Crystal record: Zr4SeS3 (I4mm)

This crystal was built from ZrS (P4/nmm) by replacing 25% of the S by Se in an ordered pattern.

Method
r2SCAN: meta-GGA DFT (our DFT code), gave the structure
HSE06: hybrid DFT (our DFT code), relaxed for itself
PBEsol: plane-wave DFT (our DFT code), relaxed for itself
RPA@r2SCAN: random-phase approximation (VASP), at the r2SCAN geometry

Computing times, on virtual CPUs of a shared AMD EPYC server
Method | k-points | One run
r2SCAN (our DFT code) | 8×8×8 | 66 s on 1 CPU
PBEsol (our DFT code) | 8×8×8 | 45 s on 1 CPU
LAK (VASP) | 8×8×8 | not given
HSE06 (our DFT code) | 7×7×7 | 71 s on 6 CPUs
RPA@r2SCAN (VASP) | n/a | not given
One run is the wall time to compute the 8-atom cell from scratch, at fixed geometry with those k-points, plus any analysis of its bands, orbitals and charges, which differs between methods. The RPA's time for a cell covers about twenty starts of its program, on the primitive cell and several k-meshes, which count as one run.

The formation energy's elemental references include the S8 molecule. The RPA's numerical error is about 5 meV per atom in a crystal with a clear gap and 15 in one without, or at times three times that, so it doesn't resolve smaller differences. HSE06 tends to make a metal's bands too wide and its moments too large, so a GGA is often nearer to measurement. The density of states is a broadened average over interpolated bands, and can be 20% or more from the value at the Fermi level itself.

Structure
The crystal is tetragonal, I4mm (No. 107), with a = 5.097 Å, c = 11.547 Å. Its sites are Se 2a (0, 0, 0.0909); S 2a (0, 0, 0.6004), 4b (0, 1/2, 0.3977); Zr 2a (0, 0, 0.8388), 2a (0, 0, 0.3439), 4b (0, 1/2, 0.1653).

Stability
At 0 K, r2SCAN finds a vibration that is very soft or unstable, though HSE06 finds no imaginary vibration at the zone centre. In RPA@r2SCAN (VASP), at the r2SCAN geometry, this crystal's energy of mixing from ZrS and ZrSe in the P4/nmm structure is 25.3 meV/atom.

Properties
Formation energy (eV/atom): r2SCAN gives −1.600, HSE06 gives −1.551, PBEsol gives −1.525, RPA@r2SCAN gives −1.598
Volume per atom (Å³): r2SCAN gives 18.75, HSE06 gives 18.40, PBEsol gives 17.93
Bulk modulus (GPa): HSE06 gives 109, PBEsol gives 118
Density of states within 0.4 eV of E_F (states/eV per atom): r2SCAN gives 0.59, HSE06 gives 0.45, PBEsol gives 0.61

It has no band gap in r2SCAN, and the states at the Fermi level are mainly Zr d. It has none in HSE06 either. The tight-binding model GFN1-xTB disagrees on the density of states within 0.4 eV of E_F, giving 3.44 states/eV per atom.